Relaxed structures: CoPtCu

Films of CoPtCu were cut with (100) or (110) faces. Each has the bulk's composition, and bare surfaces. The in-plane lattice was held at the bulk's, and all atoms relaxed.

CoPtCu (I4mm), spin-polarized, relaxed in PBEsol:
{"group": "I4mm", "cell": {"a": 2.671, "c": 10.478}, "sites": [["Co", "2a", 0, 0, 0.6633], ["Cu", "2a", 0, 0, 0.0069], ["Pt", "2a", 0, 0, 0.3298]]}

The (100) surface of CoPtCu (I4mm), 10.6 Å film, spin-polarized, relaxed in PBEsol:
24
Lattice="10.4771 0 0 0 2.6706 0 0 0 22.317" pbc="T T F"
Pt 8.342 1.335 6.494
Cu 5.585 1.335 6.625
Co 1.722 1.335 6.692
Cu 10.355 0 7.531
Pt 3.61 0 7.634
Co 6.975 0 8.109
Co 1.657 1.335 8.932
Cu 5.246 1.335 9.234
Pt 8.871 1.335 9.224
Pt 3.341 0 10.417
Co 6.99 0 10.442
Cu 0.169 0 10.543
Cu 5.408 1.335 11.774
Co 1.752 1.335 11.875
Pt 8.579 1.335 11.9
Cu 0.008 0 13.083
Pt 3.633 0 13.093
Co 6.896 0 13.385
Co 1.736 1.335 14.208
Pt 8.848 1.335 14.683
Cu 5.116 1.335 14.786
Co 6.961 0 15.625
Cu 0.347 0 15.692
Pt 3.103 0 15.823

The (110) surface of CoPtCu (I4mm), 11.3 Å film, spin-polarized, relaxed in PBEsol:
18
Lattice="3.7768 0 0 -1.8884 5.2385 0 0 0 22.4116" pbc="T T F"
Cu 1.888 0.051 6.527
Pt 1.888 3.477 6.472
Co 0 1.692 6.652
Co 1.888 1.719 8.311
Cu 0 0.053 8.404
Pt 0 3.473 8.379
Cu 1.888 0.086 10.255
Co 0 1.711 10.278
Pt 1.888 3.454 10.268
Co 1.888 1.711 12.134
Pt 0 3.454 12.144
Cu 0 0.086 12.157
Cu 1.888 0.053 14.008
Pt 1.888 3.473 14.033
Co 0 1.719 14.1
Co 1.888 1.692 15.759
Cu 0 0.051 15.885
Pt 0 3.477 15.94
